Relaxed structures: Bi2Se2Te

In Bi2Se2Te, a fraction x of the Se atoms was replaced by S. Every composition used one cell of 15 atoms with 6 of these sites, and the atoms and the lattice relaxed.

Bi2Se2Te (C2/m), relaxed in HSE06+D3 (VASP):
{"group": "C2/m", "cell": {"a": 7.311, "b": 4.221, "c": 10.325, "beta": 103.66}, "sites": [["Bi", "4i", 0.0964, 0.5, 0.7895], ["Se", "4i", 0.2137, 0, 0.6415], ["Te", "2a", 0, 0, 0]]}

Bi2Se2Te (C2/m), relaxed in rev-vdW-DF2 (VASP):
{"group": "C2/m", "cell": {"a": 7.385, "b": 4.264, "c": 10.106, "beta": 104.07}, "sites": [["Bi", "4i", 0.0947, 0.5, 0.7832], ["Se", "4i", 0.2096, 0, 0.6276], ["Te", "2a", 0, 0, 0]]}

Bi6Se4S2Te3 (Cm), relaxed in rev-vdW-DF2 (VASP):
{"group": "Cm", "cell": {"a": 7.332, "b": 12.701, "c": 10.037, "beta": 104.07}, "sites": [["Bi", "2a", 0.0688, 0, 0.222], ["Bi", "2a", 0.2609, 0, 0.7813], ["Bi", "4b", 0.0764, 0.3311, 0.2222], ["Bi", "4b", 0.2612, 0.3334, 0.7831], ["S", "4b", 0.4535, 0.3335, 0.3614], ["Se", "2a", 0.3756, 0.5, 0.6249], ["Se", "2a", 0.4588, 0, 0.3775], ["Se", "4b", 0.3751, 0.168, 0.6248], ["Te", "2a", 0.1652, 0.5, 0.0044], ["Te", "4b", 0.1692, 0.1653, 0.0035]]}

Bi6Se4S2Te3 (Cm), relaxed in r2SCAN+D3(BJ) (VASP):
{"group": "Cm", "cell": {"a": 7.289, "b": 12.626, "c": 10.151, "beta": 103.82}, "sites": [["Bi", "2a", 0.0715, 0, 0.2148], ["Bi", "2a", 0.2654, 0, 0.7814], ["Bi", "4b", 0.071, 0.3333, 0.2135], ["Bi", "4b", 0.2581, 0.3313, 0.7813], ["S", "4b", 0.3825, 0.1665, 0.6465], ["Se", "2a", 0.377, 0.5, 0.6306], ["Se", "2a", 0.4548, 0, 0.367], ["Se", "4b", 0.4557, 0.332, 0.367], ["Te", "2a", 0.1678, 0.5, 0.9958], ["Te", "4b", 0.1645, 0.1655, 0.9969]]}

Bi6Se2S4Te3 (Cm), relaxed in rev-vdW-DF2 (VASP):
{"group": "Cm", "cell": {"a": 7.281, "b": 12.611, "c": 9.958, "beta": 104.08}, "sites": [["Bi", "2a", 0.0887, 0.5, 0.779], ["Bi", "2a", 0.4076, 0, 0.2243], ["Bi", "4b", 0.0956, 0.1648, 0.7795], ["Bi", "4b", 0.4085, 0.3334, 0.2259], ["S", "2a", 0.2126, 0, 0.6372], ["S", "2a", 0.2882, 0.5, 0.3655], ["S", "4b", 0.2883, 0.1654, 0.3657], ["Se", "4b", 0.2071, 0.3332, 0.6203], ["Te", "2a", 0.4987, 0.5, 0.0043], ["Te", "4b", 0.0026, 0.3321, 0.0035]]}

Bi6Se2S4Te3 (Cm), relaxed in r2SCAN+D3(BJ) (VASP):
{"group": "Cm", "cell": {"a": 7.245, "b": 12.545, "c": 10.053, "beta": 103.9}, "sites": [["Bi", "2a", 0.0898, 0.5, 0.7826], ["Bi", "2a", 0.4067, 0, 0.2214], ["Bi", "4b", 0.0965, 0.1649, 0.7828], ["Bi", "4b", 0.4076, 0.3335, 0.2224], ["S", "2a", 0.2151, 0, 0.6446], ["S", "2a", 0.2864, 0.5, 0.3582], ["S", "4b", 0.2857, 0.1654, 0.3581], ["Se", "4b", 0.2094, 0.3332, 0.628], ["Te", "2a", 0.4991, 0.5, 0.0042], ["Te", "4b", 0.0022, 0.3322, 0.0031]]}

Bi6SeS5Te3 (Cm), relaxed in rev-vdW-DF2 (VASP):
{"group": "Cm", "cell": {"a": 7.256, "b": 12.569, "c": 9.92, "beta": 104.08}, "sites": [["Bi", "2a", 0.0971, 0.5, 0.7768], ["Bi", "2a", 0.4089, 0, 0.2268], ["Bi", "4b", 0.0901, 0.1686, 0.7766], ["Bi", "4b", 0.4081, 0.3333, 0.2251], ["S", "2a", 0.2885, 0.5, 0.3669], ["S", "4b", 0.2118, 0.3335, 0.6343], ["S", "4b", 0.2888, 0.168, 0.3669], ["Se", "2a", 0.2062, 0, 0.6178], ["Te", "2a", 0.0032, 0, 0.0012], ["Te", "4b", 0.4994, 0.1654, 0.0022]]}

Bi6SeS5Te3 (Cm), relaxed in r2SCAN+D3(BJ) (VASP):
{"group": "Cm", "cell": {"a": 7.219, "b": 12.505, "c": 10.006, "beta": 103.89}, "sites": [["Bi", "2a", 0.098, 0.5, 0.78], ["Bi", "2a", 0.4079, 0, 0.2233], ["Bi", "4b", 0.0911, 0.1684, 0.7798], ["Bi", "4b", 0.4071, 0.3332, 0.2222], ["S", "2a", 0.2857, 0.5, 0.3599], ["S", "4b", 0.2141, 0.3336, 0.6413], ["S", "4b", 0.2868, 0.1681, 0.36], ["Se", "2a", 0.2084, 0, 0.6249], ["Te", "2a", 0.0027, 0, 0.0009], ["Te", "4b", 0.4996, 0.1656, 0.0022]]}

Bi2S2Te (C2/m), relaxed in HSE06+D3 (VASP):
{"group": "C2/m", "cell": {"a": 7.166, "b": 4.138, "c": 10.132, "beta": 103.65}, "sites": [["Bi", "4i", 0.0938, 0.5, 0.7816], ["S", "4i", 0.2155, 0, 0.6467], ["Te", "2a", 0, 0, 0]]}

Bi2S2Te (C2/m), relaxed in rev-vdW-DF2 (VASP):
{"group": "C2/m", "cell": {"a": 7.232, "b": 4.176, "c": 9.866, "beta": 104.13}, "sites": [["Bi", "4i", 0.0913, 0.5, 0.7735], ["S", "4i", 0.2105, 0, 0.631], ["Te", "2a", 0, 0, 0]]}
